Relaxed structures: In3Se2

In In3Se2, one Se atom in 14 was replaced by P or S. All runs used one cell of 35 atoms, in which the atoms and the lattice relaxed.

In3Se2 (R-3m), relaxed in HSE06:
{"group": "R-3m", "cell": {"a": 4.087, "c": 28.29}, "sites": [["In", "3a", 0, 0, 0], ["In", "6c", 0, 0, 0.2052], ["Se", "6c", 0, 0, 0.408]]}

P substituting for Se in In3Se2 (R-3m), 1 in 14, relaxed in r2SCAN:
{"group": "R3", "cell": {"a": 10.838, "c": 27.328}, "sites": [["In", "3a", 0, 0, 0.1434], ["In", "3a", 0, 0, 0.3476], ["In", "3a", 0, 0, 0.9374], ["In", "9b", 0.0453, 0.2268, 0.8057], ["In", "9b", 0.0475, 0.2398, 0.6042], ["In", "9b", 0.0496, 0.239, 0.0144], ["In", "9b", 0.1363, 0.7074, 0.9383], ["In", "9b", 0.145, 0.7178, 0.1434], ["In", "9b", 0.1523, 0.7115, 0.3509], ["P", "3a", 0, 0, 0.7393], ["Se", "3a", 0, 0, 0.5484], ["Se", "9b", 0.0429, 0.2369, 0.2141], ["Se", "9b", 0.0473, 0.2384, 0.4047], ["Se", "9b", 0.1434, 0.7144, 0.5473], ["Se", "9b", 0.1446, 0.7164, 0.7383]]}

P substituting for Se in In3Se2 (R-3m), 1 in 14, relaxed in PBEsol:
{"group": "R3", "cell": {"a": 10.726, "c": 26.809}, "sites": [["In", "3a", 0, 0, 0.5098], ["In", "3a", 0, 0, 0.714], ["In", "3a", 0, 0, 0.9194], ["In", "9b", 0.0387, 0.8015, 0.5851], ["In", "9b", 0.0439, 0.8191, 0.173], ["In", "9b", 0.0512, 0.8115, 0.3806], ["In", "9b", 0.1411, 0.4274, 0.9194], ["In", "9b", 0.1434, 0.4269, 0.5098], ["In", "9b", 0.151, 0.439, 0.7174], ["P", "3a", 0, 0, 0.1159], ["Se", "3a", 0, 0, 0.3108], ["Se", "9b", 0.0478, 0.8096, 0.9783], ["Se", "9b", 0.0495, 0.8116, 0.7839], ["Se", "9b", 0.1382, 0.4307, 0.3117], ["Se", "9b", 0.1431, 0.4281, 0.1175]]}

P substituting for Se in In3Se2 (R-3m), 1 in 14, relaxed in HSE06:
{"group": "R3", "cell": {"a": 10.805, "c": 27.843}, "sites": [["In", "3a", 0, 0, 0.2236], ["In", "3a", 0, 0, 0.4278], ["In", "3a", 0, 0, 0.6345], ["In", "9b", 0.0405, 0.8021, 0.3001], ["In", "9b", 0.0449, 0.8184, 0.8866], ["In", "9b", 0.0517, 0.8122, 0.0945], ["In", "9b", 0.1407, 0.4266, 0.6341], ["In", "9b", 0.1439, 0.4279, 0.2235], ["In", "9b", 0.1517, 0.4398, 0.4328], ["P", "3a", 0, 0, 0.8344], ["Se", "3a", 0, 0, 0.0209], ["Se", "9b", 0.048, 0.8102, 0.689], ["Se", "9b", 0.0489, 0.811, 0.5019], ["Se", "9b", 0.14, 0.4304, 0.0218], ["Se", "9b", 0.1422, 0.4284, 0.8354]]}

S substituting for Se in In3Se2 (R-3m), 1 in 14, relaxed in r2SCAN:
{"group": "R3", "cell": {"a": 10.821, "c": 27.796}, "sites": [["In", "3a", 0, 0, 0.3669], ["In", "3a", 0, 0, 0.5714], ["In", "3a", 0, 0, 0.7764], ["In", "9b", 0.0462, 0.2325, 0.237], ["In", "9b", 0.0473, 0.2384, 0.0331], ["In", "9b", 0.0489, 0.239, 0.4432], ["In", "9b", 0.1419, 0.7121, 0.3668], ["In", "9b", 0.1433, 0.7155, 0.5716], ["In", "9b", 0.1482, 0.7128, 0.777], ["S", "3a", 0, 0, 0.1616], ["Se", "3a", 0, 0, 0.9777], ["Se", "9b", 0.0462, 0.238, 0.6442], ["Se", "9b", 0.049, 0.2393, 0.832], ["Se", "9b", 0.1419, 0.7143, 0.9786], ["Se", "9b", 0.1426, 0.7157, 0.1652]]}

S substituting for Se in In3Se2 (R-3m), 1 in 14, relaxed in PBEsol:
{"group": "R3", "cell": {"a": 10.738, "c": 27.085}, "sites": [["In", "3a", 0, 0, 0.3668], ["In", "3a", 0, 0, 0.5714], ["In", "3a", 0, 0, 0.7763], ["In", "9b", 0.0463, 0.2327, 0.237], ["In", "9b", 0.0473, 0.2386, 0.0331], ["In", "9b", 0.049, 0.239, 0.443], ["In", "9b", 0.1412, 0.7115, 0.3668], ["In", "9b", 0.1435, 0.7157, 0.5715], ["In", "9b", 0.1485, 0.7125, 0.7773], ["S", "3a", 0, 0, 0.1651], ["Se", "3a", 0, 0, 0.9757], ["Se", "9b", 0.0462, 0.2379, 0.6421], ["Se", "9b", 0.0489, 0.239, 0.834], ["Se", "9b", 0.1422, 0.7144, 0.9761], ["Se", "9b", 0.1426, 0.7152, 0.1672]]}

S substituting for Se in In3Se2 (R-3m), 1 in 14, relaxed in HSE06:
{"group": "R3", "cell": {"a": 10.774, "c": 28.339}, "sites": [["In", "3a", 0, 0, 0.2233], ["In", "3a", 0, 0, 0.4286], ["In", "3a", 0, 0, 0.633], ["In", "9b", 0.0452, 0.8087, 0.3001], ["In", "9b", 0.0461, 0.8149, 0.8896], ["In", "9b", 0.0487, 0.8098, 0.095], ["In", "9b", 0.1424, 0.4285, 0.6338], ["In", "9b", 0.1435, 0.4278, 0.2232], ["In", "9b", 0.1475, 0.4349, 0.4297], ["S", "3a", 0, 0, 0.8404], ["Se", "3a", 0, 0, 0.0206], ["Se", "9b", 0.0473, 0.8086, 0.6862], ["Se", "9b", 0.0497, 0.8093, 0.5031], ["Se", "9b", 0.1409, 0.4286, 0.0209], ["Se", "9b", 0.1429, 0.4271, 0.8364]]}
